Relaxed structures: GaAlO3

In GaAlO3, one Ga atom in 8 (6-fold site) was replaced by Ge or Pb. All runs used one cell of 40 atoms, in which the atoms and the lattice relaxed.

GaAlO3 (R3), relaxed in PBE (VASP):
{"group": "R3", "cell": {"a": 4.996, "c": 13.643}, "sites": [["Al", "3a", 0, 0, 0.3064], ["Al", "3a", 0, 0, 0.5036], ["Ga", "3a", 0, 0, 0.7048], ["Ga", "3a", 0, 0, 0.9944], ["O", "9b", 0.0259, 0.668, 0.2547], ["O", "9b", 0.0473, 0.3648, 0.0755]]}

Ge substituting for Ga (6-fold site) in GaAlO3 (R3), 1 in 8, spin-polarized, relaxed in PBE (VASP):
{"group": "R3", "cell": {"a": 10.042, "c": 13.677}, "sites": [["Al", "3a", 0, 0, 0.4958], ["Al", "3a", 0, 0, 0.693], ["Al", "9b", 0.0006, 0.5008, 0.4962], ["Al", "9b", 0.1674, 0.8317, 0.0266], ["Ga", "3a", 0, 0, 0.2945], ["Ga", "9b", 0.0001, 0.4996, 0.0057], ["Ga", "9b", 0.003, 0.502, 0.2941], ["Ge", "3a", 0, 0, 0.0093], ["O", "9b", 0.0001, 0.1538, 0.412], ["O", "9b", 0.0135, 0.1788, 0.7445], ["O", "9b", 0.0138, 0.6796, 0.7444], ["O", "9b", 0.0231, 0.8347, 0.923], ["O", "9b", 0.0236, 0.3395, 0.9255], ["O", "9b", 0.151, 0.1414, 0.5908], ["O", "9b", 0.1595, 0.6819, 0.9247], ["O", "9b", 0.1605, 0.4845, 0.7483]]}

Pb substituting for Ga (6-fold site) in GaAlO3 (R3), 1 in 8, spin-polarized, relaxed in PBE (VASP):
{"group": "R3", "cell": {"a": 10.15, "c": 13.796}, "sites": [["Al", "3a", 0, 0, 0.4954], ["Al", "3a", 0, 0, 0.6916], ["Al", "9b", 0.0053, 0.5004, 0.496], ["Al", "9b", 0.1712, 0.3424, 0.0261], ["Ga", "3a", 0, 0, 0.2966], ["Ga", "9b", 0.0074, 0.5062, 0.294], ["Ga", "9b", 0.1661, 0.3338, 0.3377], ["O", "9b", 0.0036, 0.1532, 0.4109], ["O", "9b", 0.0113, 0.1747, 0.743], ["O", "9b", 0.0181, 0.6823, 0.7414], ["O", "9b", 0.0215, 0.3357, 0.9275], ["O", "9b", 0.0216, 0.8257, 0.9191], ["O", "9b", 0.1379, 0.4683, 0.7554], ["O", "9b", 0.1508, 0.1395, 0.5895], ["O", "9b", 0.1618, 0.6827, 0.9255], ["Pb", "3a", 0, 0, 0.0176]]}
